Crystal record: Ba2LaAsO6 (Fm-3m)

Ba2LaAsO6 was derived from Ba2LaSbO6 (P21/c) by replacing Sb by As.

How was it computed?
We optimised the atoms and lattice with plane-wave PBEsol in VASP, keeping the symmetry. We then ran the hybrid HSE06 (VASP) and r2SCAN (VASP) on the result. For comparison we relaxed it with the machine-learned potential SevenNet-0.

Computing times, on virtual CPUs of a shared server
Method | k-points | One run
PBEsol (VASP) | 5×5×5 | 88 s on 1 CPU
r2SCAN (VASP) | 5×5×5 | 4.5 min on 1 CPU
HSE06 (VASP) | 3×3×3 | 7.1 min on 2 CPUs
SevenNet-0 | n/a | under 1 s on 1 CPU
One run is the wall time to compute the 10-atom cell from scratch, at fixed geometry with those k-points, plus any analysis of its bands, orbitals and charges, which differs between methods.

The HSE06 k-mesh misses a band edge, which was reached by a step of 0.38 eV along the PBEsol bands.

What does the calculation predict?
Band gap (eV): PBEsol gives 3.70, HSE06 gives 5.55, r2SCAN gives 4.31
Formation energy (eV/atom): PBEsol gives −2.644
Volume per atom (Å³): PBEsol gives 14.77, SevenNet-0 gives 15.32
Bulk modulus (GPa): SevenNet-0 gives 130
Harmonic-mean electron mass (m_e): PBEsol gives 0.534
Highest TO phonon at Γ (cm⁻¹): PBEsol gives 724, SevenNet-0 gives 696

In PBEsol the gap is indirect; the valence edge is mainly O p; the conduction edge is mainly O p and As s.

What is known of its stability?
At 0 K, PBEsol finds no imaginary vibration at the zone centre.

Where are the atoms?
Cubic, Fm-3m (No. 225), with a = 8.391 Å
O 24e (0, 0, 0.223)
As 4a (0, 0, 0)
Ba 8c (1/4, 1/4, 1/4)
La 4b (0, 0, 1/2)

La has 6 O at 2.33 Å; As has 6 O at 1.87 Å.